Computed properties of Ta4CuPtAl4 (Amm2)

This crystal was built from Ti2CoAl2 (Imm2; itself made from Al by substitution) by replacing 50% of the Co by Cu in an ordered pattern, then replacing Ti by Ta, then replacing Co by Pt.

Structure relaxed by r2SCAN in our DFT code. Relaxed separately: the hybrid HSE06 (our DFT code) and PBEsol (our DFT code).

Computing times, on virtual CPUs of a shared AMD EPYC server
Method | k-points | One run
r2SCAN (our DFT code) | 7×8×7 | 1.9 min on 1 CPU
PBEsol (our DFT code) | 7×8×7 | 87 s on 1 CPU
mBEEF (VASP) | 7×8×7 | not given
r2SCAN+rVV10 (our DFT code) | 7×8×7 | 2.5 min on 2 CPUs
HSE12 (our DFT code) | 7×8×7 | 84 s on 8 CPUs
HSE06 (our DFT code) | 7×8×7 | 77 s on 8 CPUs
One run is the wall time to compute the 10-atom cell from scratch, at fixed geometry with those k-points, plus any analysis of its bands, orbitals and charges, which differs between methods.

HSE06 tends to make a metal's bands too wide and its moments too large, so a GGA is often nearer to measurement. The density of states is a broadened average over interpolated bands, and can be 20% or more from the value at the Fermi level itself.

data_Ta4CuPtAl4
_symmetry_space_group_name_H-M 'Amm2'
_symmetry_Int_Tables_number 38
_cell_length_a 4.021
_cell_length_b 4.035
_cell_length_c 19.408
_cell_angle_alpha 90
_cell_angle_beta 90
_cell_angle_gamma 90
loop_
_atom_site_label
_atom_site_fract_x
_atom_site_fract_y
_atom_site_fract_z
Al1 0 0 0.0021
Al2 0.5 0 0.5019
Al3 0 0 0.7905
Al4 0.5 0 0.2907
Ta1 0 0 0.6061
Ta2 0.5 0 0.1056
Ta3 0.5 0 0.8949
Ta4 0 0 0.3925
Cu1 0.5 0 0.7034
Pt1 0 0 0.2122

Property | r2SCAN | HSE06 | PBEsol
Formation energy (eV/atom) | −0.381 | −0.409 | −0.334
Volume per atom (Å³) | 15.74 | 15.79 | 15.57
Bulk modulus (GPa) | n/a | 174 | 176
Density of states at E_F (states/eV per atom) | 0.51 | 0.44 | 0.53
Shear modulus (GPa) | n/a | 74 | 72
Debye temperature from elasticity (K) | n/a | 338 | 332

It has no band gap in r2SCAN, and the states at the Fermi level are mainly Ta d. It has none in HSE12 or HSE06 either. The force field EAM has no result, as it relaxes the crystal to another structure.

At 0 K, r2SCAN finds no imaginary vibration at the zone centre.